Relaxed structures: PdNb2S4Se2

A uniaxial stress strained PdNb2S4Se2 along [010]. Positive strain is tensile. Indices refer to the conventional cell of the ordered crystal (C2/m). The atoms and the rest of the lattice relaxed, so that the only stress is the imposed one.

PdNb2S4Se2 (C2/m), -1% uniaxial strain along [010], relaxed in r2SCAN+D3(BJ):
{"group": "C2/m", "cell": {"a": 12.168, "b": 3.268, "c": 9.966, "beta": 114.77}, "sites": [["Nb", "4i", 0.1822, 0.5, 0.2933], ["Pd", "2a", 0, 0, 0], ["S", "4i", 0.1652, 0.5, 0.5451], ["S", "4i", 0.2101, 0, 0.1244], ["Se", "4i", 0.002, 0, 0.2475]]}

PdNb2S4Se2 (C2/m), -1% uniaxial strain along [010], relaxed in rVV10:
{"group": "C2/m", "cell": {"a": 12.316, "b": 3.305, "c": 10.089, "beta": 114.51}, "sites": [["Nb", "4i", 0.182, 0.5, 0.2931], ["Pd", "2a", 0, 0, 0], ["S", "4i", 0.1649, 0.5, 0.546], ["S", "4i", 0.2109, 0, 0.1245], ["Se", "4i", 0.0012, 0, 0.2491]]}

PdNb2S4Se2 (C2/m), -1% uniaxial strain along [010], relaxed in HSE06+D3(BJ):
{"group": "C2/m", "cell": {"a": 11.667, "b": 3.22, "c": 9.721, "beta": 113.7}, "sites": [["Nb", "4i", 0.1836, 0.5, 0.2925], ["Pd", "2a", 0, 0, 0], ["S", "4i", 0.1611, 0.5, 0.5442], ["S", "4i", 0.2154, 0, 0.122], ["Se", "4i", 0.0011, 0, 0.7501]]}

PdNb2S4Se2 (C2/m), -0.5% uniaxial strain along [010], relaxed in r2SCAN+D3(BJ):
{"group": "C2/m", "cell": {"a": 12.156, "b": 3.284, "c": 9.959, "beta": 114.77}, "sites": [["Nb", "4i", 0.1822, 0.5, 0.2932], ["Pd", "2a", 0, 0, 0], ["S", "4i", 0.1654, 0.5, 0.5452], ["S", "4i", 0.2102, 0, 0.1246], ["Se", "4i", 0.0022, 0, 0.2477]]}

PdNb2S4Se2 (C2/m), -0.5% uniaxial strain along [010], relaxed in rVV10:
{"group": "C2/m", "cell": {"a": 12.303, "b": 3.322, "c": 10.082, "beta": 114.52}, "sites": [["Nb", "4i", 0.1821, 0.5, 0.293], ["Pd", "2a", 0, 0, 0], ["S", "4i", 0.1651, 0.5, 0.546], ["S", "4i", 0.211, 0, 0.1247], ["Se", "4i", 0.0014, 0, 0.2493]]}

PdNb2S4Se2 (C2/m), -0.5% uniaxial strain along [010], relaxed in HSE06+D3(BJ):
{"group": "C2/m", "cell": {"a": 11.651, "b": 3.236, "c": 9.715, "beta": 113.69}, "sites": [["Nb", "4i", 0.1837, 0.5, 0.2925], ["Pd", "2a", 0, 0, 0], ["S", "4i", 0.1613, 0.5, 0.5443], ["S", "4i", 0.2155, 0, 0.1222], ["Se", "4i", 0.0008, 0, 0.7499]]}

PdNb2S4Se2 (C2/m), +0.5% uniaxial strain along [010], relaxed in r2SCAN+D3(BJ):
{"group": "C2/m", "cell": {"a": 12.128, "b": 3.317, "c": 9.945, "beta": 114.76}, "sites": [["Nb", "4i", 0.1824, 0.5, 0.2932], ["Pd", "2a", 0, 0, 0], ["S", "4i", 0.1659, 0.5, 0.5454], ["S", "4i", 0.2105, 0, 0.125], ["Se", "4i", 0.0026, 0, 0.248]]}

PdNb2S4Se2 (C2/m), +0.5% uniaxial strain along [010], relaxed in rVV10:
{"group": "C2/m", "cell": {"a": 12.277, "b": 3.355, "c": 10.068, "beta": 114.52}, "sites": [["Nb", "4i", 0.1822, 0.5, 0.2929], ["Pd", "2a", 0, 0, 0], ["S", "4i", 0.1656, 0.5, 0.5461], ["S", "4i", 0.2112, 0, 0.1251], ["Se", "4i", 0.0018, 0, 0.2496]]}

PdNb2S4Se2 (C2/m), +0.5% uniaxial strain along [010], relaxed in HSE06+D3(BJ):
{"group": "C2/m", "cell": {"a": 11.612, "b": 3.269, "c": 9.705, "beta": 113.66}, "sites": [["Nb", "4i", 0.1841, 0.5, 0.2925], ["Pd", "2a", 0, 0, 0], ["S", "4i", 0.1617, 0.5, 0.5444], ["S", "4i", 0.2159, 0, 0.1227], ["Se", "4i", 0.0004, 0, 0.7496]]}

PdNb2S4Se2 (C2/m), +1% uniaxial strain along [010], relaxed in r2SCAN+D3(BJ):
{"group": "C2/m", "cell": {"a": 12.113, "b": 3.334, "c": 9.939, "beta": 114.75}, "sites": [["Nb", "4i", 0.1825, 0.5, 0.2932], ["Pd", "2a", 0, 0, 0], ["S", "4i", 0.1661, 0.5, 0.5455], ["S", "4i", 0.2106, 0, 0.1252], ["Se", "4i", 0.0028, 0, 0.2482]]}

PdNb2S4Se2 (C2/m), +1% uniaxial strain along [010], relaxed in rVV10:
{"group": "C2/m", "cell": {"a": 12.262, "b": 3.372, "c": 10.06, "beta": 114.51}, "sites": [["Nb", "4i", 0.1823, 0.5, 0.2929], ["Pd", "2a", 0, 0, 0], ["S", "4i", 0.1658, 0.5, 0.5462], ["S", "4i", 0.2114, 0, 0.1253], ["Se", "4i", 0.002, 0, 0.2498]]}

PdNb2S4Se2 (C2/m), +1% uniaxial strain along [010], relaxed in HSE06+D3(BJ):
{"group": "C2/m", "cell": {"a": 11.589, "b": 3.285, "c": 9.699, "beta": 113.63}, "sites": [["Nb", "4i", 0.1843, 0.5, 0.2925], ["Pd", "2a", 0, 0, 0], ["S", "4i", 0.1618, 0.5, 0.5445], ["S", "4i", 0.2161, 0, 0.1229], ["Se", "4i", 0.0001, 0, 0.7495]]}

PdNb2S4Se2 (C2/m), +1% uniaxial strain along [010], other dimensions held, relaxed in r2SCAN+D3(BJ):
{"group": "C2/m", "cell": {"a": 12.143, "b": 3.334, "c": 9.951, "beta": 114.76}, "sites": [["Nb", "4i", 0.1824, 0.5, 0.2932], ["Pd", "2a", 0, 0, 0], ["S", "4i", 0.1665, 0.5, 0.5457], ["S", "4i", 0.2102, 0, 0.1252], ["Se", "4i", 0.0031, 0, 0.2482]]}

PdNb2S4Se2 (C2/m), +1% uniaxial strain along [010], other dimensions held, relaxed in rVV10:
{"group": "C2/m", "cell": {"a": 12.292, "b": 3.372, "c": 10.075, "beta": 114.52}, "sites": [["Nb", "4i", 0.1822, 0.5, 0.293], ["Pd", "2a", 0, 0, 0], ["S", "4i", 0.1661, 0.5, 0.5463], ["S", "4i", 0.211, 0, 0.1254], ["Se", "4i", 0.0022, 0, 0.2497]]}

PdNb2S4Se2 (C2/m), +1% uniaxial strain along [010], other dimensions held, relaxed in HSE06+D3(BJ):
{"group": "C2/m", "cell": {"a": 11.639, "b": 3.285, "c": 9.709, "beta": 113.69}, "sites": [["Nb", "4i", 0.1841, 0.5, 0.2924], ["Pd", "2a", 0, 0, 0], ["S", "4i", 0.1624, 0.5, 0.5448], ["S", "4i", 0.2155, 0, 0.1228], ["Se", "4i", 0.0003, 0, 0.2506]]}
